Relaxed structures: Na2Zn2S3

In Na2Zn2S3, one Na atom in 8 was replaced by Li, Mg or Pb. All runs used one cell of 28 atoms, in which the atoms and the lattice relaxed.

Na2Zn2S3 (P21/c), relaxed in PBEsol (VASP):
{"group": "P2_1/c", "cell": {"a": 6.887, "b": 7.056, "c": 6.917, "beta": 118.56}, "sites": [["Na", "4e", 0.1464, 0.6655, 0.9048], ["S", "2a", 0, 0, 0], ["S", "4e", 0.3643, 0.0975, 0.7405], ["Zn", "4e", 0.3431, 0.1163, 0.071]]}

Li substituting for Na in Na2Zn2S3 (P21/c), 1 in 8, relaxed in PBEsol (VASP):
28
Lattice="3.6156 0.0036 6.0055 0.0426 7.0063 -0.0213 -10.1263 -0.0805 6.0307" pbc="T T T"
Na -0.253 1.104 2.346
Zn -3.768 2.619 2.598
S -1.638 3.444 2.911
Zn 0.492 4.269 3.388
Na -2.844 5.808 3.625
S 0.072 6.274 4.421
S -6.752 6.315 4.465
S -5.06 2.754 4.581
S 1.831 2.751 4.558
Na -1.769 2.24 5.37
Zn 1.483 0.72 5.571
Zn -5.405 0.772 5.713
S -3.245 0.029 6.068
Na -4.612 4.689 6.548
Na 2.351 4.661 6.469
Zn -7.941 6.087 6.521
Zn -1.116 6.11 6.471
S -8.448 4.022 7.391
S -1.588 4.074 7.432
S 0.283 0.581 7.601
S -6.546 0.497 7.767
Na -3.444 1.317 8.492
Zn -7.023 2.61 8.59
S -5.027 3.715 9.042
Zn -2.803 4.283 9.441
Li -5.655 6.017 9.679
Na -5.353 2.322 11.341
S -6.414 6.892 11.834

Mg substituting for Na in Na2Zn2S3 (P21/c), 1 in 8, relaxed in PBEsol (VASP):
28
Lattice="3.6328 -0.0066 6.0885 0.0581 7.0177 -0.0425 -10.202 -0.1206 6.1312" pbc="T T T"
Na -0.345 1.169 2.292
Zn -3.764 2.611 2.624
S -1.676 3.468 3.083
Zn 0.481 4.294 3.463
Na -2.881 5.891 3.653
S 0.03 6.365 4.379
S -5.161 2.668 4.567
S -6.87 6.286 4.551
S 1.868 2.835 4.688
Na -1.668 2.13 5.475
Zn 1.452 0.739 5.565
Zn -5.48 0.766 5.902
S -3.322 -0.016 6.197
Na -4.403 4.49 6.539
Zn -1.119 6.078 6.467
Na 2.315 4.662 6.699
Zn -8.015 6.004 6.688
S -8.595 3.934 7.512
S -1.585 4.056 7.515
S 0.291 0.565 7.632
S -6.678 0.427 7.994
Na -3.111 1.251 8.627
Zn -7.152 2.597 8.768
S -5.113 3.73 9.086
Zn -2.802 4.269 9.545
Mg -5.655 6.016 9.782
Na -5.362 2.296 11.443
S -6.484 6.817 11.941

Pb substituting for Na in Na2Zn2S3 (P21/c), 1 in 8, spin-polarized, relaxed in PBEsol (VASP):
28
Lattice="3.7726 0.0049 6.1434 -0.0185 7.0836 0.0158 -10.0519 0.0414 5.8662" pbc="T T T"
Na 0.085 1.434 2.396
Zn -3.723 2.748 2.528
S -1.644 3.575 3.044
Zn 0.484 4.453 3.552
Na -2.77 6.047 3.619
S -5.113 2.7 4.444
S 0.068 6.523 4.443
S -6.576 6.189 4.603
S 1.818 2.934 4.748
Na -8.334 2.383 5.252
Na -1.825 2.299 5.469
Zn 1.523 0.835 5.671
Zn -5.304 0.808 5.755
S -3.228 7.052 6.161
Na -4.585 4.627 6.36
Zn -8.079 6.26 6.385
Zn -1.048 6.263 6.508
Na 2.568 4.739 6.686
S -8.438 4.237 7.353
S -6.912 0.909 7.48
S -1.361 4.204 7.469
S 0.346 0.671 7.687
Na -2.891 1.006 8.664
Zn -6.905 3.003 8.718
S -4.633 3.252 8.759
Zn -2.666 4.322 9.407
Pb -5.863 6.153 9.361
S -6.304 0.218 11.84
